Hf4ON4 (I4/m)

Hf4ON4 was derived from Ti4O5 (I4/m) by replacing Ti by Hf, then replacing 80% of the O by N in an ordered pattern.

We optimised the atoms and lattice with plane-wave r2SCAN in VASP, keeping the symmetry. For comparison we relaxed it with the machine-learned potential MACE-MPA-0.

Computing times, on virtual CPUs of a shared AMD EPYC server
Method | k-points | One run
r2SCAN (VASP) | 9×9×9 | 3.4 min on 4 CPUs
MACE-MPA-0 | n/a | under 1 s on 1 CPU
One run is the wall time to compute the 9-atom cell from scratch, at fixed geometry with those k-points, plus any analysis of its bands, orbitals and charges, which differs between methods.

The density of states is a broadened average over interpolated bands, and can be 20% or more from the value at the Fermi level itself.

Tetragonal, I4/m (No. 87), with a = 7.053 Å, c = 4.430 Å
O 2a (0, 0, 0)
N 8h (0.398, 0.188, 0)
Hf 8h (0.110, 0.300, 0)

Formation energy (eV/atom): r2SCAN gives −2.261, MACE-MPA-0 gives −2.050
Volume per atom (Å³): r2SCAN gives 12.24, MACE-MPA-0 gives 12.52
Bulk modulus (GPa): MACE-MPA-0 gives 200
Density of states within 0.4 eV of E_F (states/eV per atom): r2SCAN gives 0.19

It has no band gap in r2SCAN, and the states at the Fermi level are mainly Hf d.

At 0 K, MACE-MPA-0 finds no imaginary vibration in a supercell of 72 atoms. Its r2SCAN energy of mixing from Hf4O5 and Hf4N5 in the I4/m structure is −129 meV/atom.